Relaxed structures: PdPt19Al12

A second Pd atom was put on Pt sites at different distances from the first, in Pd-doped Pt5Al3. All runs used one cell of 32 atoms, in which the atoms and the lattice relaxed.

PdPt19Al12 (Cm), relaxed in r2SCAN:
{"group": "Cm", "cell": {"a": 10.847, "b": 7.948, "c": 10.771, "beta": 90.25}, "sites": [["Al", "2a", 0.001, 0.5, 0.4997], ["Al", "2a", 0.0016, 0, 0.499], ["Al", "2a", 0.2506, 0, 0.0005], ["Al", "2a", 0.2514, 0.5, 0.9998], ["Al", "4b", 0.0914, 0.2507, 0.8605], ["Al", "4b", 0.1587, 0.2502, 0.3608], ["Al", "4b", 0.3401, 0.2491, 0.6402], ["Al", "4b", 0.4084, 0.2507, 0.1392], ["Pd", "2a", 0.4639, 0.5, 0.7312], ["Pt", "2a", 0, 0.5, 0.9999], ["Pt", "2a", 0.002, 0, 0.9974], ["Pt", "2a", 0.0341, 0, 0.2672], ["Pt", "2a", 0.0348, 0.5, 0.2683], ["Pt", "2a", 0.2131, 0, 0.7695], ["Pt", "2a", 0.2141, 0.5, 0.7682], ["Pt", "2a", 0.2504, 0, 0.5011], ["Pt", "2a", 0.254, 0.5, 0.5027], ["Pt", "2a", 0.2843, 0.5, 0.2329], ["Pt", "2a", 0.2845, 0, 0.2326], ["Pt", "2a", 0.4638, 0, 0.7307], ["Pt", "4b", 0.1023, 0.2498, 0.6072], ["Pt", "4b", 0.1465, 0.2503, 0.1076], ["Pt", "4b", 0.3538, 0.2499, 0.8917], ["Pt", "4b", 0.3969, 0.2495, 0.3925]]}

PdPt19Al12 (Cm), relaxed in PBEsol:
{"group": "Cm", "cell": {"a": 10.819, "b": 7.917, "c": 10.738, "beta": 90.23}, "sites": [["Al", "2a", 0.0007, 0.5, 0.4998], ["Al", "2a", 0.0013, 0, 0.4995], ["Al", "2a", 0.2503, 0, 0.0003], ["Al", "2a", 0.251, 0.5, 0.9997], ["Al", "4b", 0.0924, 0.2503, 0.8602], ["Al", "4b", 0.1576, 0.2501, 0.3606], ["Al", "4b", 0.3416, 0.2496, 0.6404], ["Al", "4b", 0.4073, 0.2506, 0.1393], ["Pd", "2a", 0.4663, 0.5, 0.7333], ["Pt", "2a", 0, 0.5, 0.9999], ["Pt", "2a", 0.0016, 0, 0.998], ["Pt", "2a", 0.0323, 0, 0.2658], ["Pt", "2a", 0.0329, 0.5, 0.2666], ["Pt", "2a", 0.2154, 0, 0.7674], ["Pt", "2a", 0.2164, 0.5, 0.7663], ["Pt", "2a", 0.2504, 0, 0.5009], ["Pt", "2a", 0.253, 0.5, 0.5018], ["Pt", "2a", 0.2826, 0.5, 0.2343], ["Pt", "2a", 0.2827, 0, 0.2342], ["Pt", "2a", 0.4661, 0, 0.7328], ["Pt", "4b", 0.103, 0.2498, 0.6077], ["Pt", "4b", 0.146, 0.2503, 0.1081], ["Pt", "4b", 0.3542, 0.2499, 0.8914], ["Pt", "4b", 0.3964, 0.2496, 0.3922]]}

PdPt9Al6 (Cm), close pair, relaxed in r2SCAN:
{"group": "Cm", "cell": {"a": 10.839, "b": 7.961, "c": 10.748, "beta": 90.02}, "sites": [["Al", "2a", 0.0015, 0.5, 0.4992], ["Al", "2a", 0.003, 0, 0.4993], ["Al", "2a", 0.2522, 0, 0.0014], ["Al", "2a", 0.2525, 0.5, 0.0001], ["Al", "4b", 0.0896, 0.252, 0.8597], ["Al", "4b", 0.1591, 0.2495, 0.3608], ["Al", "4b", 0.3395, 0.2498, 0.6404], ["Al", "4b", 0.409, 0.2509, 0.1392], ["Pd", "2a", 0.2112, 0, 0.7702], ["Pd", "2a", 0.4625, 0.5, 0.7311], ["Pt", "2a", 0.0003, 0.5, 0.999], ["Pt", "2a", 0.006, 0, 0.9948], ["Pt", "2a", 0.0341, 0, 0.2661], ["Pt", "2a", 0.0349, 0.5, 0.2674], ["Pt", "2a", 0.2126, 0.5, 0.769], ["Pt", "2a", 0.2522, 0, 0.5037], ["Pt", "2a", 0.2539, 0.5, 0.5025], ["Pt", "2a", 0.2843, 0, 0.2337], ["Pt", "2a", 0.2848, 0.5, 0.2328], ["Pt", "2a", 0.4614, 0, 0.7296], ["Pt", "4b", 0.102, 0.2501, 0.6078], ["Pt", "4b", 0.1475, 0.2508, 0.1075], ["Pt", "4b", 0.3522, 0.2496, 0.8921], ["Pt", "4b", 0.3975, 0.2497, 0.3925]]}

PdPt9Al6 (Cm), close pair, relaxed in PBEsol:
{"group": "Cm", "cell": {"a": 10.812, "b": 7.926, "c": 10.719, "beta": 90.01}, "sites": [["Al", "2a", 0.0009, 0.5, 0.4996], ["Al", "2a", 0.0022, 0, 0.4999], ["Al", "2a", 0.2516, 0, 0.0007], ["Al", "2a", 0.2518, 0.5, 0.9998], ["Al", "4b", 0.091, 0.251, 0.8594], ["Al", "4b", 0.158, 0.2495, 0.3608], ["Al", "4b", 0.3409, 0.2498, 0.6407], ["Al", "4b", 0.408, 0.2507, 0.1393], ["Pd", "2a", 0.214, 0, 0.7677], ["Pd", "2a", 0.4651, 0.5, 0.7335], ["Pt", "2a", 0.0003, 0.5, 0.9992], ["Pt", "2a", 0.0046, 0, 0.9962], ["Pt", "2a", 0.0327, 0, 0.2651], ["Pt", "2a", 0.0333, 0.5, 0.2661], ["Pt", "2a", 0.2151, 0.5, 0.7669], ["Pt", "2a", 0.2516, 0, 0.5029], ["Pt", "2a", 0.253, 0.5, 0.5018], ["Pt", "2a", 0.2828, 0, 0.2348], ["Pt", "2a", 0.2831, 0.5, 0.2341], ["Pt", "2a", 0.4639, 0, 0.732], ["Pt", "4b", 0.1026, 0.2501, 0.6083], ["Pt", "4b", 0.1469, 0.2506, 0.1078], ["Pt", "4b", 0.3528, 0.2496, 0.8916], ["Pt", "4b", 0.3969, 0.2498, 0.3922]]}

PdPt9Al6 (Cm), middle pair, relaxed in r2SCAN:
{"group": "Cm", "cell": {"a": 10.834, "b": 7.968, "c": 10.751, "beta": 90.43}, "sites": [["Al", "2a", 0.0001, 0.5, 0.5002], ["Al", "2a", 0.0014, 0, 0.4988], ["Al", "2a", 0.2508, 0, 0.0005], ["Al", "2a", 0.2515, 0.5, 0.9995], ["Al", "4b", 0.091, 0.2509, 0.86], ["Al", "4b", 0.1593, 0.2491, 0.3604], ["Al", "4b", 0.3392, 0.2486, 0.6406], ["Al", "4b", 0.4092, 0.2508, 0.1397], ["Pd", "2a", 0.2528, 0.5, 0.5019], ["Pd", "2a", 0.4623, 0.5, 0.7301], ["Pt", "2a", 0.0024, 0, 0.997], ["Pt", "2a", 0.0346, 0, 0.2671], ["Pt", "2a", 0.037, 0.5, 0.27], ["Pt", "2a", 0.2123, 0, 0.7696], ["Pt", "2a", 0.2138, 0.5, 0.7667], ["Pt", "2a", 0.25, 0, 0.501], ["Pt", "2a", 0.2853, 0.5, 0.2335], ["Pt", "2a", 0.2859, 0, 0.2324], ["Pt", "2a", 0.4637, 0, 0.7312], ["Pt", "2a", 0.4998, 0, 0.0006], ["Pt", "4b", 0.1016, 0.2499, 0.6065], ["Pt", "4b", 0.1475, 0.2505, 0.1072], ["Pt", "4b", 0.3531, 0.2501, 0.892], ["Pt", "4b", 0.3971, 0.2498, 0.3935]]}

PdPt9Al6 (Cm), middle pair, relaxed in PBEsol:
{"group": "Cm", "cell": {"a": 10.805, "b": 7.933, "c": 10.721, "beta": 90.41}, "sites": [["Al", "2a", 0.0002, 0.5, 0.5003], ["Al", "2a", 0.001, 0, 0.4993], ["Al", "2a", 0.2504, 0, 0.0003], ["Al", "2a", 0.2511, 0.5, 0.9995], ["Al", "4b", 0.0918, 0.2504, 0.8598], ["Al", "4b", 0.1584, 0.2494, 0.3604], ["Al", "4b", 0.3406, 0.2494, 0.6405], ["Al", "4b", 0.4081, 0.2506, 0.1397], ["Pd", "2a", 0.2521, 0.5, 0.5012], ["Pd", "2a", 0.4646, 0.5, 0.7323], ["Pt", "2a", 0.0018, 0, 0.9976], ["Pt", "2a", 0.0331, 0, 0.2658], ["Pt", "2a", 0.035, 0.5, 0.2681], ["Pt", "2a", 0.2144, 0, 0.7675], ["Pt", "2a", 0.2158, 0.5, 0.765], ["Pt", "2a", 0.2501, 0, 0.5009], ["Pt", "2a", 0.2837, 0.5, 0.2349], ["Pt", "2a", 0.2842, 0, 0.2339], ["Pt", "2a", 0.4656, 0, 0.733], ["Pt", "2a", 0.4999, 0, 0.0005], ["Pt", "4b", 0.1023, 0.2499, 0.607], ["Pt", "4b", 0.1469, 0.2504, 0.1078], ["Pt", "4b", 0.3535, 0.2501, 0.8916], ["Pt", "4b", 0.3967, 0.2499, 0.3931]]}

PdPt9Al6 (Pm), far pair, relaxed in r2SCAN:
{"group": "Pm", "cell": {"a": 5.418, "b": 3.982, "c": 10.746, "beta": 90.51}, "sites": [["Al", "1a", 0.4957, 0, 0.9996], ["Al", "1a", 0.9943, 0, 0.5013], ["Al", "1b", 0.1822, 0.5, 0.8608], ["Al", "1b", 0.3234, 0.5, 0.3587], ["Al", "1b", 0.6812, 0.5, 0.6392], ["Al", "1b", 0.819, 0.5, 0.1399], ["Pd", "1a", 0.0764, 0, 0.27], ["Pt", "1a", 0.4312, 0, 0.766], ["Pt", "1a", 0.4911, 0, 0.4962], ["Pt", "1a", 0.5773, 0, 0.2306], ["Pt", "1a", 0.9312, 0, 0.7331], ["Pt", "1a", 0.9957, 0, 0.0029], ["Pt", "1b", 0.2037, 0.5, 0.6072], ["Pt", "1b", 0.2936, 0.5, 0.1088], ["Pt", "1b", 0.7052, 0.5, 0.8924], ["Pt", "1b", 0.7988, 0.5, 0.3932]]}

PdPt9Al6 (Pm), far pair, relaxed in PBEsol:
{"group": "Pm", "cell": {"a": 5.405, "b": 3.964, "c": 10.717, "beta": 90.48}, "sites": [["Al", "1a", 0.4971, 0, 0.9999], ["Al", "1a", 0.9955, 0, 0.5008], ["Al", "1b", 0.1846, 0.5, 0.8608], ["Al", "1b", 0.3195, 0.5, 0.3586], ["Al", "1b", 0.6834, 0.5, 0.6393], ["Al", "1b", 0.817, 0.5, 0.1403], ["Pd", "1a", 0.0711, 0, 0.2676], ["Pt", "1a", 0.4346, 0, 0.7647], ["Pt", "1a", 0.4927, 0, 0.4971], ["Pt", "1a", 0.572, 0, 0.2329], ["Pt", "1a", 0.9347, 0, 0.7344], ["Pt", "1a", 0.9965, 0, 0.0024], ["Pt", "1b", 0.2048, 0.5, 0.6075], ["Pt", "1b", 0.2928, 0.5, 0.1091], ["Pt", "1b", 0.7067, 0.5, 0.8919], ["Pt", "1b", 0.7969, 0.5, 0.3927]]}
